Mg3ZnSe4 (Amm2)

This crystal was modelled from MgSe (P42/mnm) by replacing 25% of the Mg by Zn in an ordered pattern.

Method
Our DFT code relaxed the cell in r2SCAN, with our DFT code's soft PAW datasets, plane waves to 500 eV, Gaussian smearing of 0.02 eV. That geometry also served for the hybrid HSE06 (our DFT code). A copy was also relaxed with PBEsol (our DFT code).

Computing times, on virtual CPUs of a shared AMD EPYC server
Method | k-points | One run
r2SCAN (our DFT code) | 4×4×6 | 49 s on 1 CPU
PBEsol (our DFT code) | 4×4×6 | 39 s on 1 CPU
r2SCAN (our DFT code, second run) | 4×4×6 | 49 s on 1 CPU
HLE17 (VASP) | 4×4×6 | not given
HSE06 (our DFT code) | 2×2×4 | 73 s on 1 CPU
HSE12s (VASP) | 2×2×4 | not given
HSE06+BSE (VASP) | 5×5×9 | not given
One run is the wall time to compute the 8-atom cell from scratch, at fixed geometry with those k-points, plus any analysis of its bands, orbitals and charges, which differs between methods. The time of a method with +BSE in its name includes its semilocal bands and screening, but not the run whose gap it borrows.

Properties
Band gap (eV): r2SCAN gives 2.72, HSE06 gives 3.17, PBEsol gives 2.04
Formation energy (eV/atom): r2SCAN gives −1.269, PBEsol gives −1.035
Volume per atom (Å³): r2SCAN gives 26.51, PBEsol gives 26.33
Harmonic-mean electron mass (m_e): r2SCAN gives 0.214, PBEsol gives 0.179
Harmonic-mean hole mass (m_e): r2SCAN gives 0.97, PBEsol gives 0.79
Mean electronic permittivity: r2SCAN gives 4.51, PBEsol gives 5.07

In r2SCAN the gap is nearly direct; the valence edge is mainly Se p; the conduction edge is mainly Zn s, Mg s and Se s. Excitons were added by the Bethe-Salpeter equation (HSE06+BSE, in VASP), on r2SCAN bands moved rigidly to the gap of HSE06. The equation's k-mesh and limited bands can put its refractive index 5% off, or 10% near the absorption edge. HSE06's gap is often 1 to 3 eV too narrow in a wide-gap crystal, and about 1 eV in a thin film, which puts the excitons too low by as much, and an index up to 15% too high. In HSE06+BSE, the mean refractive index at 589 nm is 2.46.

Stability
At 0 K, r2SCAN finds a vibration that is very soft or unstable. Its r2SCAN energy of mixing from MgSe and ZnSe in the P42/mnm structure is +11 meV/atom.

Structure
The crystal is orthorhombic (Amm2). Its primitive cell in extended XYZ format, in Å:
8
Lattice="7.1059 -0.0643 0 -0.0643 7.1059 0 0 0 4.2009" pbc="T T T"
Zn 1.202 1.202 0
Mg 5.846 5.846 0
Mg 2.265 4.745 2.1
Mg 4.745 2.265 2.1
Se 1.316 5.82 0
Se 5.82 1.316 0
Se 4.841 4.841 2.1
Se 2.132 2.132 2.1

Mg has 4 Se at 2.54 to 2.62 Å; Zn has 4 Se at 2.48 to 2.49 Å.